Computed properties of LiYSe2 (P3m1)

LiYSe2 was modelled from LiYTe2 (P3m1) by replacing Te by Se.

How was it computed?
r2SCAN: meta-GGA DFT (VASP), gave the structure
HSE06: hybrid DFT (VASP), at the r2SCAN geometry

Computing times, on virtual CPUs of a shared Intel Xeon server
Method | k-points | One run
r2SCAN (VASP) | 8×8×4 | not given
v2-sregTM (VASP) | 8×8×4 | not given
MS2 (GPAW) | 8×8×4 | 71 s on 2 CPUs
DD-r2SCANH (VASP) | 5×5×2 | not given
HSE06 (VASP) | 5×5×3 | not given
One run is the wall time to compute the 4-atom cell from scratch, at fixed geometry with those k-points, plus any analysis of its bands, orbitals and charges, which differs between methods. One run of DD-r2SCANH (VASP) leaves out the run for its permittivity. Semilocal runs correct the energies, forces and stresses of HSE06 (VASP) for a coarse k-mesh, and a single run's time leaves them out.

A mobility here is the drift mobility that phonons alone allow, with no impurities, defects or alloy disorder; a Hall mobility can be 0.6 to 2 times that. It is from the Boltzmann equation at the r2SCAN geometry, with bands fitted to a separate HSE06 run and spin–orbit coupling added. The phonons and couplings are PBEsol's, as the program for them takes no meta-GGA. The phonons are adjusted to match the speeds of sound and zone-centre vibrations of r2SCAN (VASP), and PBEsol's permittivity is lowered by a rule tuned to measured ones. In tests with r2SCAN the mobility was 0.7 to 1.2 times the highest measured one for the purest crystals (Si, Ge, GaAs and InP). Across 33 crystals this ratio was typically 1.3, as it was with PBEsol, and between 0.8 and 5 in four cases out of five. A change of under about 10% can be numerical. The HSE06 k-mesh is coarse, which can put its gap about 0.05 eV off.

Where are the atoms?
The crystal is trigonal, P3m1 (No. 156), with a = 4.109 Å, c = 6.910 Å. Its sites are Li 1a (0, 0, 0.996); Y 1b (1/3, 2/3, 0.417); Se 1a (0, 0, 0.633), 1c (2/3, 1/3, 0.167).

What is known of its stability?
At 0 K, r2SCAN finds no imaginary vibration at the zone centre.

What does the calculation predict?
Property | r2SCAN | HSE06
Band gap (eV) | 2.53 | 3.00
Formation energy (eV/atom) | −1.962 | n/a
Volume per atom (Å³) | 25.26 | n/a
Electron mobility at 300 K (mean over directions), in cm²/(V s) | 13.3 | n/a

In r2SCAN the gap is indirect; the valence edge is mainly Se p; the conduction edge is mainly Y d. RPA@r2SCAN in the program VASP has no result, as it didn't converge within the allowed steps.